Relaxed structures: Nb3Rh

In Nb3Rh, every Rh atom was replaced by Co or Cu. Each began in the structure of Nb3Rh, and the atoms and the lattice relaxed within its symmetry.

Nb3Rh (Pm-3n), relaxed in mBEEF (VASP):
{"group": "Pm-3n", "cell": {"a": 5.114}, "sites": [["Nb", "6c", 0, 0.5, 0.25], ["Rh", "2a", 0, 0, 0]]}

Nb3Co (Pm-3n), relaxed in LDA (Quantum ESPRESSO):
{"group": "Pm-3n", "cell": {"a": 4.979}, "sites": [["Co", "2a", 0, 0, 0], ["Nb", "6c", 0, 0.5, 0.25]]}

Nb3Cu (Pm-3n), relaxed in mBEEF (VASP):
{"group": "Pm-3n", "cell": {"a": 5.067}, "sites": [["Cu", "2a", 0, 0, 0], ["Nb", "6c", 0, 0.5, 0.25]]}

Nb3Co (Pm-3n), held on the lattice of Nb3Rh, spin-polarized, relaxed in r2SCAN (VASP):
{"group": "Pm-3n", "cell": {"a": 5.148}, "sites": [["Co", "2a", 0, 0, 0], ["Nb", "6c", 0, 0.5, 0.25]]}

Nb3Co (Pm-3n), held on the lattice of Nb3Rh, spin-polarized, relaxed in PBEsol (VASP):
{"group": "Pm-3n", "cell": {"a": 5.107}, "sites": [["Co", "2a", 0, 0, 0], ["Nb", "6c", 0, 0.5, 0.25]]}

Nb3Co (Pm-3n), held on the lattice of Nb3Rh, spin-polarized, relaxed in LDA (Quantum ESPRESSO):
{"group": "Pm-3n", "cell": {"a": 5.073}, "sites": [["Co", "2a", 0, 0, 0], ["Nb", "6c", 0, 0.5, 0.25]]}
